Crystal record: Sc2I3Br3 (R3)

This crystal was built from Sc2Cl3Br3 (R3; itself made from ScCl3 by substitution) by replacing Cl by I.

PBE+D3(BJ): plane-wave DFT, gave the structure
HSE06: hybrid DFT, at the PBE+D3(BJ) geometry
SevenNet-0+D3(BJ): machine-learned potential, relaxed for itself

Computing times, on virtual CPUs of a shared Intel Xeon (Granite Rapids) server
Method | k-points | One run
PBE+D3(BJ) | 5×5×5 | 78 s on 1 CPU
r2SCAN+D3(BJ) | 5×5×5 | 75 s on 1 CPU
HSE06 | 3×3×3 | 4.5 min on 1 CPU
SevenNet-0+D3(BJ) | n/a | under 1 s on 1 CPU
One run is the wall time to compute the 8-atom cell from scratch, at fixed geometry with those k-points, plus any analysis of its bands, orbitals and charges, which differs between methods.

The HSE06 k-mesh misses a band edge, which was reached by a step of 0.10 eV along the PBE+D3(BJ) bands. Spin-orbit coupling is left out of the properties listed below, though the crystal holds I. The formation energy's elemental references include the Br2 molecule and the I2 molecule.

The crystal is trigonal (R3). Its primitive cell in fractional coordinates:
a, b, c = 7.631, 7.631, 7.631 Å; α, β, γ = 53.9°, 53.9°, 53.9°
I 0.9177 0.58 0.2523
I 0.58 0.2523 0.9177
I 0.2523 0.9177 0.58
Sc 0.6707 0.6707 0.6707
Sc 0.3381 0.3381 0.3381
Br 0.718 0.0797 0.4435
Br 0.4435 0.718 0.0797
Br 0.0797 0.4435 0.718

Sc has 3 Br at 2.66 and 3 I at 2.86 Å.

At 0 K, PBE+D3(BJ) finds no imaginary vibration at the zone centre.

Property | PBE+D3(BJ) | HSE06 | SevenNet-0+D3(BJ)
Band gap (eV) | 2.05 | 3.15 | n/a
Formation energy (eV/atom) | −1.777 | n/a | −1.816
Volume per atom (Å³) | 33.69 | n/a | 34.41
Mean static permittivity | 8.8 | n/a | n/a
Bulk modulus (GPa) | 14 | n/a | 11

In PBE+D3(BJ) the gap is indirect; the valence edge is mainly I p; the conduction edge is mainly Sc d.